CsNi2F6 (Fd-3m)

The starting structure is Materials Project mp-647818.

Method
VASP relaxed the atoms and the lattice in PBE+U, with PBE PAW potentials (F, Ni_pv, Cs_sv), a 520 eV cutoff, Gaussian smearing of 0.05 eV, U = 6.2 eV on Ni d and 4×4×4 k-points along the computed cell's own vectors. r2SCAN was run once at that geometry, with no U, from the same starting spins. The spins are collinear and spin–orbit coupling is left out, so no moment has an orbital part. An atom's moment is the part within a sphere round it, so the atoms' moments needn't add up to the cell's. In a test, such moments on V to Ni lay typically 0.2 to 0.4 μB from measured ordered moments. In a test, a search of spin orders like the one below ended with antiparallel spins for three in four known antiferromagnets, and with parallel ones for seven in eight ferromagnets.

Computing times, on virtual CPUs of a shared server
Method | k-points | Work | Runs | Total CPU time
PBE+U (VASP) | 4×4×4 | 1 cell of 18 atoms, relaxed | 10 | 14 h
r2SCAN (VASP) | 4×4×4 | 1 cell of 18 atoms, fixed geometry | 1 | 51 min
A total includes any relaxation, mostly from another method's geometry, and further runs for band edges, spin states, other properties or references, whose cells and meshes can differ.

In a metal, r2SCAN tends to overstate moments. The PBE+U formation energy is against the pure elements, each relaxed by the same method but with no U on Ni. It includes the fitted corrections of Wang et al. (2021) that the Materials Project uses: −0.462 eV for each F and −2.541 eV for each Ni. In a test on known compounds, such values lay typically 0.05 eV per atom from measured enthalpies, and over 0.18 in one case of ten. It doesn't show whether the crystal is stable against other compounds.

Structure
The crystal is cubic, Fd-3m (No. 227, origin choice 1), with a = 10.305 Å. These and the sites are of the conventional cell, and the computed one has 18 atoms.

Element | Site | Position | Spin moment in PBE+U (μB) | Spin moment in r2SCAN (μB)
F | 48f | 0, 0, 0.3061 | −0.04 | 0.02
Ni | 16d | 0.1250, 0.1250, 0.6250 | 1.62 | 1.41
Cs | 8a | 0, 0, 0 | 0.00 | 0.00

Results
Property | Method and value
Net spin moment of the 18-atom cell | PBE+U gives 6.00 μB, r2SCAN gives 6.00 μB
Formation energy | PBE+U gives −2.378 eV/atom
Volume | PBE+U gives 15.20 Å³ per atom

In PBE+U the state given has parallel spins, and no gap or one of under 0.1 eV. Its spins started with sizes of 1 μB on Ni. The crystal was first relaxed from a start with parallel spins, and two other patterns of signs were then tried at that geometry. The first state is the one given. The nearest other had antiparallel spins that don't cancel, with a net moment of 2.00 μB for this cell, and lay 98 meV per atom of Ni above it. An order that wasn't tried may lie lower. The relaxation kept the symmetry of the atoms and their starting spins. Any distortions of under 0.02 Å were then averaged out. The crystal started in the space group Imma and ended in Fd-3m.